Relaxed structures: Li3TaO4

In Li3TaO4, one Li atom in 12 (site 3 of 3) was replaced by Mg, Zn or Pt. All runs used one cell of 32 atoms, in which the atoms and the lattice relaxed.

Mg substituting for Li (site 3 of 3) in Li3TaO4 (P2/c), 1 in 12, spin-polarized, relaxed in PBEsol (VASP):
32
Lattice="3.4303 0 4.8485 0 6.0037 0 -6.8183 0 4.8318" pbc="T T T"
Li -0.424 2.173 1.21
Li -0.424 5.449 1.21
O -2.21 2.306 2.415
O 0.559 3.704 2.447
O -2.126 5.169 2.36
O 0.451 0.803 2.526
Li -1.31 0.565 3.63
Ta -3.833 2.104 3.626
Ta 1.292 2.149 3.634
Li -3.833 5.308 3.626
Mg 1.292 5.262 3.634
Li -1.31 3.812 3.7
O 2.132 0.803 4.742
O -2.994 0.827 4.774
O -5.455 2.306 4.836
O -3.05 3.696 4.819
O 2.024 3.704 4.821
O -0.285 2.343 4.851
O -5.539 5.169 4.891
O -0.349 5.171 4.899
Li -4.654 0.724 6.032
Ta -4.669 3.869 5.961
Li 0.419 0.724 6.068
Li -2.118 2.168 6.05
Ta 0.434 3.869 6.139
Li -2.118 5.469 6.05
O -3.95 2.343 7.249
O -3.886 5.171 7.201
O -1.241 0.827 7.326
O -1.185 3.696 7.282
Li -2.925 3.812 8.401
Li -2.925 0.565 8.47

Mg substituting for Li (site 3 of 3) in Li3TaO4 (P2/c), 1 in 12, spin-polarized, relaxed in r2SCAN (VASP):
32
Lattice="3.4405 0 4.8571 0 6.0053 0 -6.8227 0 4.8291" pbc="T T T"
Li -0.423 2.18 1.211
Li -0.423 5.468 1.211
O -2.214 2.248 2.348
O 0.568 3.685 2.445
O -2.124 5.168 2.375
O 0.45 0.789 2.547
Li -1.313 0.568 3.641
Ta -3.834 2.13 3.625
Ta 1.297 2.125 3.639
Mg 1.297 5.239 3.639
Li -3.834 5.343 3.625
Li -1.286 3.816 3.73
O 2.145 0.789 4.731
O -2.973 0.856 4.779
O -0.27 2.35 4.843
O -3.035 3.704 4.838
O 2.027 3.685 4.833
O -5.454 2.248 4.903
O -5.544 5.168 4.876
O -0.32 5.17 4.92
Ta -4.677 3.87 5.929
Li -4.641 0.738 6.02
Li 0.413 0.738 6.088
Li -2.114 2.17 6.054
Li -2.114 5.506 6.054
Ta 0.449 3.87 6.179
O -3.907 5.17 7.188
O -1.255 0.856 7.329
O -3.958 2.35 7.265
O -1.193 3.704 7.269
Li -2.942 3.816 8.378
Li -2.915 0.568 8.467

Zn substituting for Li (site 3 of 3) in Li3TaO4 (P2/c), 1 in 12, spin-polarized, relaxed in PBEsol (VASP):
32
Lattice="3.4399 0 4.8651 0 6.0336 0 -6.8084 0 4.8277" pbc="T T T"
Li -0.421 2.213 1.212
Li -0.421 5.495 1.212
O -2.215 2.316 2.415
O 0.556 3.696 2.44
O -2.118 5.188 2.352
O 0.432 0.844 2.515
Li -1.301 0.551 3.63
Ta -3.825 2.109 3.625
Ta 1.299 2.157 3.644
Li -3.825 5.33 3.625
Zn 1.299 5.315 3.644
Li -1.287 3.831 3.697
O -2.989 0.827 4.773
O 2.165 0.844 4.774
O -5.436 2.316 4.836
O -3.04 3.698 4.817
O 2.041 3.696 4.848
O -0.275 2.365 4.856
O -5.532 5.188 4.899
O -0.349 5.197 4.922
Li -4.647 0.72 6.032
Ta -4.66 3.882 5.961
Li 0.437 0.72 6.084
Li -2.105 2.183 6.058
Li -2.105 5.507 6.058
Ta 0.449 3.882 6.155
O -3.862 5.197 7.193
O -1.222 0.827 7.343
O -3.935 2.365 7.26
O -1.17 3.698 7.299
Li -2.924 3.831 8.419
Li -2.909 0.551 8.486

Zn substituting for Li (site 3 of 3) in Li3TaO4 (P2/c), 1 in 12, spin-polarized, relaxed in r2SCAN (VASP):
32
Lattice="3.45 0 4.8688 0 6.0277 0 -6.8154 0 4.8222" pbc="T T T"
Li -0.421 2.186 1.211
Li -0.421 5.488 1.211
O -2.217 2.254 2.348
O 0.556 3.659 2.431
O -2.119 5.183 2.366
O 0.434 0.818 2.527
Li -1.321 0.58 3.611
Ta -3.828 2.138 3.622
Ta 1.304 2.127 3.646
Zn 1.304 5.274 3.646
Li -3.828 5.36 3.622
Li -1.272 3.844 3.736
O 2.174 0.818 4.764
O -2.966 0.862 4.773
O -0.26 2.363 4.849
O -3.03 3.711 4.835
O -5.44 2.254 4.897
O 2.053 3.659 4.86
O -5.538 5.183 4.879
O -0.326 5.189 4.938
Ta -4.675 3.877 5.927
Li -4.633 0.73 6.028
Li 0.426 0.73 6.086
Li -2.103 2.181 6.057
Li -2.103 5.544 6.057
Ta 0.468 3.877 6.187
O -3.881 5.189 7.176
O -1.241 0.862 7.341
O -3.947 2.363 7.265
O -1.177 3.711 7.279
Li -2.935 3.844 8.377
Li -2.886 0.58 8.503

Pt substituting for Li (site 3 of 3) in Li3TaO4 (P2/c), 1 in 12, spin-polarized, relaxed in PBEsol (VASP):
32
Lattice="3.5762 -0.203 4.9547 -0.1109 6.1683 -0.1768 -6.8144 -0.0122 4.7343" pbc="T T T"
Li -0.512 5.719 1.049
Li -0.475 2.308 1.09
O -2.194 5.275 2.138
O 0.248 1.059 2.229
O -2.306 2.4 2.339
O 0.559 3.665 2.5
Li -1.344 0.713 3.402
Ta -3.859 2.123 3.525
Li -1.306 3.867 3.524
Pt 1.354 5.312 3.533
Li -3.902 5.351 3.453
Ta 1.312 1.842 3.589
O -2.988 0.834 4.651
O -5.426 2.423 4.725
O -3.143 3.695 4.724
O 2.305 0.644 4.794
O -0.225 2.155 4.808
O -5.565 5.236 4.828
O 2.123 3.274 4.935
O -0.48 5.039 4.973
Li -2.134 5.661 5.768
Li -4.739 0.78 5.859
Li -2.105 2.179 6.007
Ta 0.534 3.767 6.008
Ta -4.689 3.973 5.961
Li 0.461 0.524 6.101
O -3.524 5.123 6.975
O -3.992 2.302 7.125
O -1.002 3.463 7.248
O -1.152 0.654 7.364
Li -2.877 3.62 8.411
Li -2.735 0.215 8.486
